Relaxed structures: LiNbRhIn

In LiNbRhIn, a fraction x of the Li atoms was replaced by Na. Every composition used one cell of 12 atoms with 3 of these sites, and the atoms and the lattice relaxed.

LiNbRhIn (F-43m), relaxed in r2SCAN+SOC:
{"group": "F-43m", "cell": {"a": 6.311}, "sites": [["In", "4c", 0.25, 0.25, 0.25], ["Li", "4a", 0, 0, 0], ["Nb", "4d", 0.25, 0.25, 0.75], ["Rh", "4b", 0, 0, 0.5]]}

NaLi2Nb3Rh3In3 (Imm2), relaxed in PBEsol:
{"group": "Imm2", "cell": {"a": 4.474, "b": 13.42, "c": 6.34}, "sites": [["In", "2b", 0, 0.5, 0.2414], ["In", "4d", 0, 0.1698, 0.254], ["Li", "4d", 0, 0.3331, 0.9995], ["Na", "2a", 0, 0, 0.0003], ["Nb", "2b", 0, 0.5, 0.7561], ["Nb", "4d", 0, 0.1689, 0.7472], ["Rh", "2a", 0, 0, 0.4974], ["Rh", "4d", 0, 0.3334, 0.5017]]}

NaLi2Nb3Rh3In3 (Imm2), relaxed in r2SCAN:
{"group": "Imm2", "cell": {"a": 4.503, "b": 13.505, "c": 6.38}, "sites": [["In", "2b", 0, 0.5, 0.7585], ["In", "4d", 0, 0.1698, 0.7461], ["Li", "4d", 0, 0.3332, 0.0005], ["Na", "2a", 0, 0, 0.9997], ["Nb", "2b", 0, 0.5, 0.244], ["Nb", "4d", 0, 0.1689, 0.2528], ["Rh", "2a", 0, 0, 0.5027], ["Rh", "4d", 0, 0.3333, 0.4982]]}

NaLi2Nb3Rh3In3 (Imm2), relaxed in r2SCAN+SOC:
{"group": "Imm2", "cell": {"a": 4.502, "b": 13.503, "c": 6.379}, "sites": [["In", "2b", 0, 0.5, 0.7585], ["In", "4d", 0, 0.1698, 0.7461], ["Li", "4d", 0, 0.3332, 0.0005], ["Na", "2a", 0, 0, 0.9997], ["Nb", "2b", 0, 0.5, 0.244], ["Nb", "4d", 0, 0.1689, 0.2528], ["Rh", "2a", 0, 0, 0.5027], ["Rh", "4d", 0, 0.3333, 0.4982]]}

Na2LiNb3Rh3In3 (Imm2), relaxed in PBEsol:
{"group": "Imm2", "cell": {"a": 4.515, "b": 13.544, "c": 6.398}, "sites": [["In", "2b", 0, 0.5, 0.7413], ["In", "4d", 0, 0.1626, 0.7549], ["Li", "2a", 0, 0, 0.0015], ["Na", "4d", 0, 0.3332, 0.9997], ["Nb", "2b", 0, 0.5, 0.2563], ["Nb", "4d", 0, 0.1639, 0.2464], ["Rh", "2a", 0, 0, 0.496], ["Rh", "4d", 0, 0.3334, 0.5015]]}

Na2LiNb3Rh3In3 (Imm2), relaxed in r2SCAN:
{"group": "Imm2", "cell": {"a": 4.543, "b": 13.628, "c": 6.438}, "sites": [["In", "2b", 0, 0.5, 0.7416], ["In", "4d", 0, 0.1626, 0.7548], ["Li", "2a", 0, 0, 0.0015], ["Na", "4d", 0, 0.3331, 0.9997], ["Nb", "2b", 0, 0.5, 0.2562], ["Nb", "4d", 0, 0.1639, 0.2464], ["Rh", "2a", 0, 0, 0.4958], ["Rh", "4d", 0, 0.3336, 0.5016]]}

Na2LiNb3Rh3In3 (Imm2), relaxed in r2SCAN+SOC:
{"group": "Imm2", "cell": {"a": 4.543, "b": 13.627, "c": 6.438}, "sites": [["In", "2b", 0, 0.5, 0.7415], ["In", "4d", 0, 0.1626, 0.7548], ["Li", "2a", 0, 0, 0.0015], ["Na", "4d", 0, 0.3331, 0.9997], ["Nb", "2b", 0, 0.5, 0.2562], ["Nb", "4d", 0, 0.1639, 0.2464], ["Rh", "2a", 0, 0, 0.4958], ["Rh", "4d", 0, 0.3336, 0.5016]]}

NaNbRhIn (F-43m), relaxed in HSE06:
{"group": "F-43m", "cell": {"a": 6.461}, "sites": [["In", "4c", 0.25, 0.25, 0.25], ["Na", "4b", 0, 0, 0.5], ["Nb", "4d", 0.25, 0.25, 0.75], ["Rh", "4a", 0, 0, 0]]}

NaNbRhIn (F-43m), relaxed in PBEsol:
{"group": "F-43m", "cell": {"a": 6.446}, "sites": [["In", "4c", 0.25, 0.25, 0.25], ["Na", "4a", 0, 0, 0], ["Nb", "4d", 0.25, 0.25, 0.75], ["Rh", "4b", 0, 0, 0.5]]}

NaNbRhIn (F-43m), relaxed in r2SCAN:
{"group": "F-43m", "cell": {"a": 6.485}, "sites": [["In", "4c", 0.25, 0.25, 0.25], ["Na", "4a", 0, 0, 0], ["Nb", "4d", 0.25, 0.25, 0.75], ["Rh", "4b", 0, 0, 0.5]]}

NaNbRhIn (F-43m), relaxed in r2SCAN+SOC:
{"group": "F-43m", "cell": {"a": 6.484}, "sites": [["In", "4c", 0.25, 0.25, 0.25], ["Na", "4a", 0, 0, 0], ["Nb", "4d", 0.25, 0.25, 0.75], ["Rh", "4b", 0, 0, 0.5]]}
